Crystal record: Sc3GeSe2 (Immm)

The starting structure is a calculated one from the Open Quantum Materials Database.

How was it computed?
r2SCAN: meta-GGA DFT (our DFT code), gave the structure
HSE06: hybrid DFT (our DFT code), relaxed for itself
PBEsol: plane-wave DFT (our DFT code), relaxed for itself
MACE-MPA-0: machine-learned potential, relaxed for itself

Computing times, on virtual CPUs of a shared AMD EPYC server
Method | k-points | One run
r2SCAN (our DFT code) | 9×9×9 | 54 s on 1 CPU
r2SCAN (GPAW) | 9×9×9 | not given
PBEsol (our DFT code) | 9×9×9 | 49 s on 1 CPU
rSCAN (GPAW) | 9×9×9 | not given
TM (VASP) | 9×9×9 | not given
HSE12 (our DFT code) | 7×7×7 | 44 s on 6 CPUs
HSE06 (our DFT code) | 7×7×7 | 53 s on 6 CPUs
MACE-MPA-0 | n/a | under 1 s on 1 CPU
One run is the wall time to compute the 6-atom cell from scratch, at fixed geometry with those k-points, plus any analysis of its bands, orbitals and charges, which differs between methods.

HSE06 tends to make a metal's bands too wide and its moments too large, so a GGA is often nearer to measurement. The density of states is a broadened average over interpolated bands, and can be 20% or more from the value at the Fermi level itself.

Where are the atoms?
Orthorhombic, Immm (No. 71), with a = 3.876 Å, b = 5.465 Å, c = 11.700 Å
Sc 2a (0, 0, 0), 4i (0, 0, 0.3427)
Ge 2d (0, 1/2, 0)
Se 4j (1/2, 0, 0.1690)

What does the calculation predict?
Property | r2SCAN | HSE06 | PBEsol | MACE-MPA-0
Formation energy (eV/atom) | −1.623 | −1.582 | −1.478 | −1.410
Volume per atom (Å³) | 20.65 | 20.50 | 19.89 | 20.70
Bulk modulus (GPa) | n/a | 85 | 86 | 67
Density of states at E_F (states/eV per atom) | 0.33 | 0.25 | 0.33 | n/a
Shear modulus (GPa) | n/a | 58 | 55 | 53
Debye temperature from elasticity (K) | n/a | 412 | 402 | 393
Highest phonon at Γ (cm⁻¹) | 256 | 262 | 261 | 230

It has no band gap in r2SCAN, and the states at the Fermi level are mainly Sc d. It has none in HSE12 or HSE06 either.

What is known of its stability?
At 0 K, r2SCAN finds no imaginary vibration at the zone centre.